Relaxed structures: MgPb4S5

In MgPb4S5, one Pb atom in 12 (site 1 of 2) was replaced by Al, Sb or Au. All runs used one cell of 30 atoms, in which the atoms and the lattice relaxed.

MgPb4S5 (C2/m), relaxed in r2SCAN:
{"group": "C2/m", "cell": {"a": 7.11, "b": 4.1, "c": 17.199, "beta": 97.94}, "sites": [["Mg", "2a", 0, 0, 0], ["Pb", "4i", 0.1042, 0.5, 0.8127], ["Pb", "4i", 0.2018, 0, 0.6043], ["S", "2d", 0, 0.5, 0.5], ["S", "4i", 0.097, 0, 0.2914], ["S", "4i", 0.1924, 0.5, 0.0799]]}

MgPb4S5 (C2/m), relaxed in PBEsol:
{"group": "C2/m", "cell": {"a": 7.047, "b": 4.063, "c": 16.972, "beta": 97.99}, "sites": [["Mg", "2a", 0, 0, 0], ["Pb", "4i", 0.1043, 0.5, 0.8126], ["Pb", "4i", 0.2019, 0, 0.6043], ["S", "2d", 0, 0.5, 0.5], ["S", "4i", 0.0971, 0, 0.2914], ["S", "4i", 0.1924, 0.5, 0.08]]}

MgPb4S5 (C2/m), relaxed in r2SCAN+rVV10:
{"group": "C2/m", "cell": {"a": 7.072, "b": 4.079, "c": 17.125, "beta": 97.94}, "sites": [["Mg", "2a", 0, 0, 0], ["Pb", "4i", 0.1042, 0.5, 0.8127], ["Pb", "4i", 0.2018, 0, 0.6043], ["S", "2d", 0, 0.5, 0.5], ["S", "4i", 0.0971, 0, 0.2914], ["S", "4i", 0.1925, 0.5, 0.0799]]}

MgPb4S5 (started in C2/m), relaxed in HSE06:
{"group": "R-3m", "cell": {"a": 4.101, "c": 50.926}, "sites": [["Mg", "3a", 0, 0, 0], ["Pb", "6c", 0, 0, 0.2014], ["Pb", "6c", 0, 0, 0.3957], ["S", "3b", 0, 0, 0.5], ["S", "6c", 0, 0, 0.0971], ["S", "6c", 0, 0, 0.3067]]}

Al substituting for Pb (site 1 of 2) in MgPb4S5 (C2/m), 1 in 12, relaxed in r2SCAN:
30
Lattice="-6.0489 -3.4364 -0.0225 -6.0974 3.5204 -0.0451 1.9391 -1.1195 -17.1029" pbc="T T T"
S -8.196 0.096 -15.871
S -4.133 0.093 -15.848
S -0.198 0.114 -15.826
Pb -4.115 -2.216 -13.895
Pb -6.187 1.235 -13.918
Pb -2.098 1.211 -13.949
S -6.132 -1.061 -12.163
S -2.099 -1.116 -12.141
S -4.165 2.405 -11.926
Pb -8.166 0.079 -10.289
Pb -4.103 0.076 -10.267
Pb -0.055 0.032 -10.241
S -5.797 1.376 -8.259
S -4.042 -2.624 -8.237
S -2.361 1.363 -8.241
Pb -6.086 -1.109 -6.809
Pb -2.034 -1.132 -6.786
Al -4.076 2.353 -6.77
S -8.387 -0.086 -5.275
S -4.07 0.35 -5.253
S 0.281 -0.162 -5.212
Pb -4.04 -2.3 -3.318
Pb -6.077 1.213 -3.34
Pb -2.06 1.189 -3.316
S -4.067 2.348 -1.616
S -6.066 -1.133 -1.443
S -2.003 -1.137 -1.42
Mg -8.065 0.094 -0.07
Mg -4.065 -0.019 -0.048
Mg -0.066 0.038 -0.021

Al substituting for Pb (site 1 of 2) in MgPb4S5 (C2/m), 1 in 12, relaxed in PBEsol:
30
Lattice="-6.0056 -3.4176 -0.0185 -6.0487 3.4922 -0.0369 1.9391 -1.1195 -16.8109" pbc="T T T"
S -8.116 0.082 -15.568
S -4.086 0.077 -15.549
S -0.147 0.085 -15.527
Pb -4.072 -2.226 -13.659
Pb -6.114 1.222 -13.678
Pb -2.077 1.199 -13.672
S -6.072 -1.071 -11.925
S -2.066 -1.115 -11.907
S -4.11 2.373 -11.745
Pb -4.062 0.045 -10.09
Pb -0.06 0.035 -10.065
Pb -8.075 0.078 -10.108
S -4.017 -2.601 -8.121
S -2.335 1.348 -8.123
S -5.762 1.362 -8.139
Pb -6.041 -1.108 -6.695
Pb -2.017 -1.124 -6.677
Al -4.048 2.337 -6.655
S -8.32 -0.089 -5.175
S -4.04 0.34 -5.156
S 0.265 -0.153 -5.124
Pb -4.01 -2.267 -3.263
Pb -6.047 1.188 -3.281
Pb -2.026 1.17 -3.267
S -4.035 2.33 -1.549
S -6.019 -1.123 -1.415
S -1.994 -1.135 -1.396
Mg -8.02 0.07 -0.066
Mg -4.028 0 -0.048
Mg -0.035 0.02 -0.023

Al substituting for Pb (site 1 of 2) in MgPb4S5 (C2/m), 1 in 12, relaxed in r2SCAN+rVV10:
30
Lattice="-6.0122 -3.4149 -0.0232 -6.0609 3.4993 -0.0463 1.9245 -1.1111 -17.0421" pbc="T T T"
S -8.149 0.101 -15.815
S -4.113 0.092 -15.792
S -0.19 0.11 -15.764
Pb -4.092 -2.213 -13.85
Pb -6.142 1.235 -13.874
Pb -2.097 1.211 -13.888
S -6.098 -1.055 -12.118
S -2.087 -1.106 -12.095
S -4.139 2.39 -11.886
Pb -8.104 0.088 -10.255
Pb -0.071 0.041 -10.202
Pb -4.08 0.06 -10.232
S -4.02 -2.601 -8.215
S -5.77 1.367 -8.238
S -2.343 1.353 -8.222
Pb -6.052 -1.102 -6.787
Pb -2.023 -1.122 -6.764
Al -4.055 2.341 -6.747
S -8.334 -0.081 -5.255
S 0.27 -0.156 -5.19
S -4.048 0.344 -5.231
Pb -4.016 -2.271 -3.307
Pb -6.053 1.198 -3.331
Pb -2.035 1.175 -3.308
S -4.043 2.334 -1.603
S -6.031 -1.124 -1.439
S -1.993 -1.129 -1.415
Mg -4.04 -0.006 -0.052
Mg -8.027 0.086 -0.075
Mg -0.051 0.03 -0.021

Al substituting for Pb (site 1 of 2) in MgPb4S5 (C2/m), 1 in 12, relaxed in HSE06:
30
Lattice="-6.0558 -3.4409 -0.0183 -6.1038 3.524 -0.0365 1.9585 -1.1307 -17.0108" pbc="T T T"
S -8.183 0.093 -15.765
S -4.124 0.076 -15.747
S -0.185 0.107 -15.743
Pb -2.086 1.204 -13.864
Pb -4.116 -2.215 -13.823
Pb -6.195 1.231 -13.842
S -6.138 -1.068 -12.101
S -2.096 -1.115 -12.083
S -4.15 2.396 -11.841
Pb -0.033 0.019 -10.18
Pb -8.176 0.084 -10.225
Pb -4.113 0.074 -10.207
S -4.04 -2.641 -8.18
S -5.789 1.378 -8.198
S -2.353 1.359 -8.218
Pb -6.088 -1.113 -6.763
Pb -2.032 -1.136 -6.745
Al -4.068 2.349 -6.725
S 0.288 -0.166 -5.172
S -8.393 -0.099 -5.245
S -4.062 0.353 -5.227
Pb -4.039 -2.318 -3.291
Pb -6.068 1.215 -3.309
Pb -2.058 1.188 -3.292
S -4.063 2.346 -1.611
S -6.061 -1.148 -1.433
S -1.989 -1.142 -1.415
Mg -8.067 0.095 -0.059
Mg -4.067 -0.026 -0.04
Mg -0.078 0.045 -0.013

Sb substituting for Pb (site 1 of 2) in MgPb4S5 (C2/m), 1 in 12, relaxed in r2SCAN:
30
Lattice="-6.0749 -3.4509 -0.022 -6.1238 3.5356 -0.0439 1.9496 -1.1256 -17.413" pbc="T T T"
S -8.239 0.13 -16.076
S -4.183 0.083 -16.054
S -0.156 0.09 -16.03
Pb -2.12 1.224 -14.263
Pb -6.201 1.253 -14.262
Pb -4.137 -2.243 -14.24
S -6.175 -1.059 -12.408
S -2.122 -1.109 -12.386
S -4.19 2.419 -12.258
Pb -8.181 0.114 -10.652
Pb -4.14 0.041 -10.63
Pb -0.077 0.045 -10.592
S -4.089 -2.455 -8.601
S -5.994 1.318 -8.623
S -2.235 1.29 -8.563
Sb -4.095 2.364 -7.165
Pb -6.109 -1.103 -6.818
Pb -2.051 -1.144 -6.796
S -4.068 0.033 -5.06
S -0.004 0.002 -5.056
S -8.138 0.056 -5.082
Pb -4.052 -2.303 -3.304
Pb -6.107 1.21 -3.326
Pb -2.04 1.178 -3.296
S -2.006 -1.156 -1.362
S -6.077 -1.135 -1.384
S -4.072 2.351 -1.386
Mg -4.06 0.026 -0.08
Mg -8.128 0.052 -0.102
Mg -6.102 3.523 -0.118

Sb substituting for Pb (site 1 of 2) in MgPb4S5 (C2/m), 1 in 12, relaxed in PBEsol:
30
Lattice="-6.0288 -3.4356 -0.0184 -6.0678 3.5033 -0.0367 1.9451 -1.123 -17.0245" pbc="T T T"
S -8.149 0.087 -15.73
S -4.11 0.075 -15.712
S -0.11 0.064 -15.691
Pb -4.09 -2.25 -13.864
Pb -6.125 1.232 -13.883
Pb -2.095 1.209 -13.875
S -6.099 -1.079 -12.106
S -2.076 -1.118 -12.088
S -4.124 2.381 -12.024
Pb -4.083 0.032 -10.317
Pb -0.068 0.039 -10.302
Pb -8.098 0.084 -10.335
S -5.977 1.275 -8.453
S -4.054 -2.4 -8.434
S -2.183 1.26 -8.399
Pb -6.06 -1.111 -6.751
Sb -4.061 2.345 -6.803
Pb -2.029 -1.135 -6.733
S -8.151 0.011 -5.045
S 0.062 -0.036 -5.02
S -4.046 0.115 -5.027
Pb -4.023 -2.276 -3.222
Pb -6.069 1.187 -3.24
Pb -2.018 1.165 -3.221
S -2.005 -1.151 -1.366
S -6.035 -1.124 -1.384
S -4.036 2.33 -1.427
Mg -8.063 0.048 -0.049
Mg -4.034 0.02 -0.031
Mg -0.003 0.002 -0.013

Sb substituting for Pb (site 1 of 2) in MgPb4S5 (C2/m), 1 in 12, relaxed in r2SCAN+rVV10:
30
Lattice="-6.0389 -3.4319 -0.0229 -6.0863 3.5139 -0.0458 1.933 -1.116 -17.2845" pbc="T T T"
S -8.188 0.12 -15.975
S -4.15 0.085 -15.952
S -0.151 0.087 -15.927
Pb -4.116 -2.235 -14.112
Pb -2.117 1.222 -14.129
Pb -6.161 1.25 -14.135
S -6.134 -1.056 -12.318
S -2.105 -1.106 -12.296
S -4.164 2.404 -12.18
Pb -4.111 0.037 -10.517
Pb -0.083 0.048 -10.487
Pb -8.127 0.11 -10.54
S -4.069 -2.42 -8.556
S -5.978 1.302 -8.579
S -2.216 1.28 -8.507
Sb -4.071 2.351 -7.022
Pb -6.072 -1.097 -6.81
Pb -2.038 -1.139 -6.787
S -8.126 0.037 -5.085
S 0.024 -0.014 -5.056
S -4.048 0.073 -5.062
Pb -4.031 -2.281 -3.277
Pb -6.078 1.199 -3.3
Pb -2.026 1.17 -3.27
S -6.043 -1.125 -1.389
S -2 -1.15 -1.366
S -4.048 2.337 -1.415
Mg -4.042 0.028 -0.06
Mg -8.084 0.055 -0.083
Mg -6.079 3.51 -0.09

Sb substituting for Pb (site 1 of 2) in MgPb4S5 (C2/m), 1 in 12, relaxed in HSE06:
30
Lattice="-6.0845 -3.4631 -0.0144 -6.1276 3.5378 -0.0289 1.9825 -1.1446 -17.3254" pbc="T T T"
S -8.214 0.123 -15.967
S -4.171 0.051 -15.953
S -0.128 0.074 -15.942
Pb -4.12 -2.256 -14.174
Pb -6.191 1.233 -14.188
Pb -2.09 1.207 -14.18
S -6.175 -1.08 -12.342
S -2.109 -1.113 -12.328
S -4.157 2.4 -12.161
Pb -4.135 0.023 -10.576
Pb -8.172 0.107 -10.59
Pb -0.047 0.027 -10.539
S -5.971 1.32 -8.55
S -4.086 -2.49 -8.536
S -2.236 1.291 -8.53
Sb -4.079 2.355 -7.137
Pb -6.103 -1.117 -6.759
Pb -2.041 -1.157 -6.744
S -4.064 0.012 -5.023
S -0.01 0.006 -5.012
S -8.127 0.051 -5.038
Pb -4.05 -2.316 -3.279
Pb -6.104 1.202 -3.293
Pb -2.031 1.172 -3.272
S -6.08 -1.15 -1.373
S -2 -1.161 -1.358
S -4.075 2.353 -1.356
Mg -8.133 0.041 -0.09
Mg -4.059 0.023 -0.076
Mg -6.101 3.523 -0.115

Au substituting for Pb (site 1 of 2) in MgPb4S5 (C2/m), 1 in 12, relaxed in r2SCAN:
30
Lattice="-6.091 -3.4855 -0.0519 -6.118 3.5322 -0.1039 1.8227 -1.0523 -17.105" pbc="T T T"
Mg 1.799 -1.039 -17.074
S -8.372 0.087 -15.898
S -4.235 0.189 -15.846
S -0.236 0.136 -15.741
Pb -6.328 1.302 -13.987
Pb -2.234 1.29 -14.004
Pb -4.265 -2.189 -13.935
S -4.417 2.55 -12.254
S -6.245 -0.987 -12.196
S -2.241 -1.115 -12.144
Pb -8.333 0.104 -10.385
Pb -0.164 0.095 -10.388
Pb -4.23 0.146 -10.333
S -4.254 -2.126 -8.773
S -6.377 1.262 -8.825
S -2.484 1.434 -8.187
Pb -2.127 -1.15 -6.793
Pb -6.159 -1.068 -6.844
Au -4.173 2.409 -6.844
S 0.258 -0.149 -5.395
S -8.029 0.062 -4.956
S -4.042 -0.096 -4.904
Pb -6.081 1.202 -3.359
Pb -4.054 -2.352 -3.308
Pb -2.064 1.191 -3.22
S -2.017 -1.203 -1.38
S -6.057 -1.137 -1.432
S -3.893 2.248 -1.433
Mg -8.101 0.018 -0.131
Mg -4.039 -0.011 -0.079

Au substituting for Pb (site 1 of 2) in MgPb4S5 (C2/m), 1 in 12, relaxed in PBEsol:
30
Lattice="-6.0366 -3.4559 -0.0397 -6.0619 3.4999 -0.0793 1.8537 -1.0703 -16.811" pbc="T T T"
S -8.24 0.082 -15.593
S -4.166 0.139 -15.553
S -0.184 0.106 -15.474
Pb -4.173 -2.208 -13.693
Pb -2.154 1.244 -13.701
Pb -6.211 1.262 -13.733
S -6.159 -1.024 -11.964
S -4.296 2.48 -11.982
S -2.167 -1.11 -11.924
Pb -8.195 0.079 -10.17
Pb -0.116 0.067 -10.17
Pb -4.141 0.102 -10.13
S -6.227 1.242 -8.578
S -4.163 -2.184 -8.538
S -2.456 1.418 -8.07
Pb -6.09 -1.064 -6.715
Pb -2.098 -1.149 -6.676
Au -4.132 2.386 -6.699
S 0.255 -0.147 -5.243
S -4.022 -0.048 -4.876
S -8.006 0.051 -4.915
Pb -4.033 -2.314 -3.252
Pb -6.049 1.194 -3.291
Pb -2.053 1.185 -3.196
S -1.995 -1.175 -1.374
S -6.016 -1.141 -1.414
S -3.904 2.254 -1.406
Mg -8.033 0.022 -0.102
Mg -4.01 -0.01 -0.062
Mg -0.005 0.003 -0.002

Au substituting for Pb (site 1 of 2) in MgPb4S5 (C2/m), 1 in 12, relaxed in r2SCAN+rVV10:
30
Lattice="-6.0548 -3.4617 -0.0497 -6.0842 3.5127 -0.0995 1.8207 -1.0512 -17.0083" pbc="T T T"
Mg 1.809 -1.045 -16.994
S -8.312 0.096 -15.804
S -4.209 0.176 -15.754
S -0.225 0.13 -15.655
Pb -4.229 -2.182 -13.861
Pb -6.279 1.292 -13.91
Pb -2.21 1.276 -13.894
S -4.377 2.527 -12.163
S -2.216 -1.106 -12.073
S -6.205 -0.99 -12.123
Pb -8.273 0.094 -10.32
Pb -4.188 0.144 -10.27
Pb -0.165 0.095 -10.302
S -4.215 -2.133 -8.699
S -6.315 1.255 -8.749
S -2.463 1.422 -8.156
Pb -2.118 -1.153 -6.755
Pb -6.115 -1.051 -6.804
Au -4.151 2.396 -6.801
S 0.246 -0.142 -5.345
S -4.025 -0.077 -4.897
S -8.001 0.063 -4.947
Pb -4.04 -2.335 -3.29
Pb -6.053 1.205 -3.339
Pb -2.047 1.182 -3.221
S -2.005 -1.19 -1.38
S -6.027 -1.13 -1.43
S -3.888 2.245 -1.427
Mg -8.055 0.023 -0.122
Mg -4.018 -0.01 -0.073

Au substituting for Pb (site 1 of 2) in MgPb4S5 (C2/m), 1 in 12, relaxed in HSE06:
30
Lattice="-6.0846 -3.4904 -0.0515 -6.1042 3.5243 -0.1031 1.8201 -1.0508 -17.0958" pbc="T T T"
Mg 1.79 -1.033 -17.058
S -8.362 0.079 -15.893
S -4.23 0.188 -15.842
S -0.233 0.135 -15.724
Pb -6.322 1.299 -13.984
Pb -2.241 1.294 -14.003
Pb -4.266 -2.189 -13.932
S -4.413 2.548 -12.273
S -6.246 -0.994 -12.199
S -2.243 -1.109 -12.147
Pb -8.334 0.105 -10.377
Pb -0.167 0.096 -10.405
Pb -4.238 0.15 -10.326
S -4.252 -2.104 -8.782
S -6.389 1.244 -8.834
S -2.464 1.423 -8.184
Pb -6.155 -1.093 -6.838
Pb -2.111 -1.138 -6.787
Au -4.148 2.395 -6.828
S 0.266 -0.154 -5.382
S -4.03 -0.119 -4.885
S -7.997 0.059 -4.936
Pb -6.054 1.18 -3.355
Pb -4.029 -2.361 -3.304
Pb -2.049 1.183 -3.192
S -2.012 -1.202 -1.372
S -6.049 -1.147 -1.423
S -3.872 2.235 -1.427
Mg -8.084 0.012 -0.13
Mg -4.033 -0.019 -0.079
